Relaxed structures: Cr3FeCo4

In Cr3FeCo4, every Cr atom was replaced by V, Mn, W or Re. Each began in the structure of Cr3FeCo4, and the atoms and the lattice relaxed within its symmetry.

Re3FeCo4 (I4/mmm), spin-polarized, relaxed in r2SCAN (doubtful):
{"group": "I4/mmm", "cell": {"a": 3.64, "c": 14.441}, "sites": [["Co", "8g", 0, 0.5, 0.1216], ["Fe", "2b", 0, 0, 0.5], ["Re", "2a", 0, 0, 0], ["Re", "4e", 0, 0, 0.2545]]}

W3FeCo4 (I4/mmm), held on the lattice of Cr3FeCo4, spin-polarized, relaxed in PBEsol:
{"group": "I4/mmm", "cell": {"a": 3.46, "c": 13.907}, "sites": [["Co", "8g", 0, 0.5, 0.1198], ["Fe", "2b", 0, 0, 0.5], ["W", "2a", 0, 0, 0], ["W", "4e", 0, 0, 0.2502]]}

W3FeCo4 (I4/mmm), held on the lattice of Cr3FeCo4, spin-polarized, relaxed in r2SCAN (doubtful: this method may have relaxed the cell to another structure than the given one):
{"group": "I4/mmm", "cell": {"a": 3.512, "c": 15.222}, "sites": [["Co", "8g", 0, 0.5, 0.1199], ["Fe", "2b", 0, 0, 0.5], ["W", "2a", 0, 0, 0], ["W", "4e", 0, 0, 0.2536]]}
